Relaxed structures: Sc2Zn2Sn

The outermost plane of Sc on both faces of a (100) film of Sc2Zn2Sn was replaced by Y, Lu or Hf. The film has 15 atoms in its cell. They relaxed, at the in-plane lattice that an earlier step gave it.

A (100) film of Sc2Zn2Sn, about 10 Å thick (on the ordered crystal's own axes), relaxed in PBEsol:
15
Lattice="6.7782 0 0 0 4.1323 0 0 0 22.0637" pbc="T T F"
Zn 2.675 2.066 6.57
Sc 4.867 0 6.722
Sn 0.098 2.066 7.597
Zn 4.259 2.066 8.479
Sc 2.221 0 8.689
Sc 5.597 0 9.905
Zn 0.843 2.066 10.165
Sn 3.389 2.066 11.032
Zn 5.935 2.066 11.899
Sc 1.181 0 12.159
Sc 4.557 0 13.375
Zn 2.519 2.066 13.585
Sn 6.68 2.066 14.467
Sc 1.911 0 15.341
Zn 4.103 2.066 15.494

A (100) film of Sc2Zn2Sn, about 10 Å thick (on the ordered crystal's own axes), relaxed in r2SCAN:
15
Lattice="6.7782 0 0 0 4.1323 0 0 0 22.0637" pbc="T T F"
Zn 2.698 2.066 6.499
Sc 4.878 0 6.659
Sn 0.115 2.066 7.569
Zn 4.256 2.066 8.441
Sc 2.22 0 8.661
Sc 5.6 0 9.892
Zn 0.841 2.066 10.161
Sn 3.389 2.066 11.032
Zn 5.938 2.066 11.903
Sc 1.178 0 12.171
Sc 4.558 0 13.403
Zn 2.523 2.066 13.622
Sn 6.664 2.066 14.495
Sc 1.9 0 15.404
Zn 4.081 2.066 15.565

A (100) film of Sc2Zn2Sn, about 10 Å thick (on the ordered crystal's own axes), with Y for the outermost Sc, relaxed in PBEsol:
15
Lattice="6.7782 0 0 0 4.1323 0 0 0 21.9254" pbc="T T F"
Y 4.89 0 6.399
Zn 2.635 2.066 6.438
Sn 0.132 2.066 7.574
Zn 4.235 2.066 8.38
Sc 2.215 0 8.643
Sc 5.612 0 9.815
Zn 0.852 2.066 10.121
Sn 3.389 2.066 10.963
Zn 5.926 2.066 11.804
Sc 1.166 0 12.111
Sc 4.563 0 13.283
Zn 2.544 2.066 13.546
Sn 6.646 2.066 14.352
Y 1.888 0 15.526
Zn 4.144 2.066 15.488

A (100) film of Sc2Zn2Sn, about 10 Å thick (on the ordered crystal's own axes), with Y for the outermost Sc, relaxed in r2SCAN:
15
Lattice="6.7782 0 0 0 4.1323 0 0 0 21.9254" pbc="T T F"
Y 4.9 0 6.329
Zn 2.645 2.066 6.366
Sn 0.145 2.066 7.549
Zn 4.227 2.066 8.34
Sc 2.215 0 8.621
Sc 5.616 0 9.802
Zn 0.849 2.066 10.117
Sn 3.389 2.066 10.963
Zn 5.929 2.066 11.809
Sc 1.162 0 12.124
Sc 4.563 0 13.305
Zn 2.551 2.066 13.586
Sn 6.633 2.066 14.376
Y 1.878 0 15.596
Zn 4.133 2.066 15.56

A (100) film of Sc2Zn2Sn, about 10 Å thick (on the ordered crystal's own axes), with Lu for the outermost Sc, relaxed in PBEsol:
15
Lattice="6.7782 0 0 0 4.1323 0 0 0 21.9254" pbc="T T F"
Lu 4.858 0 6.496
Zn 2.659 2.066 6.452
Sn 0.131 2.066 7.547
Zn 4.246 2.066 8.402
Sc 2.224 0 8.633
Sc 5.615 0 9.818
Zn 0.848 2.066 10.11
Sn 3.389 2.066 10.963
Zn 5.93 2.066 11.815
Sc 1.164 0 12.107
Sc 4.554 0 13.292
Zn 2.532 2.066 13.523
Sn 6.647 2.066 14.378
Lu 1.92 0 15.429
Zn 4.119 2.066 15.474

A (100) film of Sc2Zn2Sn, about 10 Å thick (on the ordered crystal's own axes), with Lu for the outermost Sc, relaxed in r2SCAN:
15
Lattice="6.7782 0 0 0 4.1323 0 0 0 21.9254" pbc="T T F"
Lu 4.871 0 6.436
Zn 2.678 2.066 6.382
Sn 0.144 2.066 7.521
Zn 4.24 2.066 8.364
Sc 2.222 0 8.608
Sc 5.617 0 9.806
Zn 0.845 2.066 10.106
Sn 3.389 2.066 10.963
Zn 5.933 2.066 11.82
Sc 1.162 0 12.119
Sc 4.556 0 13.317
Zn 2.538 2.066 13.561
Sn 6.634 2.066 14.405
Lu 1.908 0 15.489
Zn 4.1 2.066 15.544

A (100) film of Sc2Zn2Sn, about 10 Å thick (on the ordered crystal's own axes), with Hf for the outermost Sc, relaxed in PBEsol:
15
Lattice="6.7782 0 0 0 4.1323 0 0 0 21.9254" pbc="T T F"
Zn 2.817 2.066 6.451
Hf 4.841 0 6.763
Sn 0.122 2.066 7.451
Zn 4.275 2.066 8.457
Sc 2.241 0 8.583
Sc 5.594 0 9.841
Zn 0.843 2.066 10.076
Sn 3.389 2.066 10.963
Zn 5.935 2.066 11.849
Sc 1.184 0 12.084
Sc 4.537 0 13.342
Zn 2.503 2.066 13.468
Sn 6.656 2.066 14.474
Hf 1.937 0 15.163
Zn 3.962 2.066 15.475

A (100) film of Sc2Zn2Sn, about 10 Å thick (on the ordered crystal's own axes), with Hf for the outermost Sc, relaxed in r2SCAN:
15
Lattice="6.7782 0 0 0 4.1323 0 0 0 21.9254" pbc="T T F"
Zn 2.831 2.066 6.387
Hf 4.842 0 6.699
Sn 0.121 2.066 7.424
Zn 4.26 2.066 8.422
Sc 2.226 0 8.545
Sc 5.591 0 9.832
Zn 0.84 2.066 10.071
Sn 3.389 2.066 10.963
Zn 5.938 2.066 11.854
Sc 1.187 0 12.093
Sc 4.553 0 13.381
Zn 2.518 2.066 13.503
Sn 6.657 2.066 14.501
Hf 1.936 0 15.226
Zn 3.947 2.066 15.538
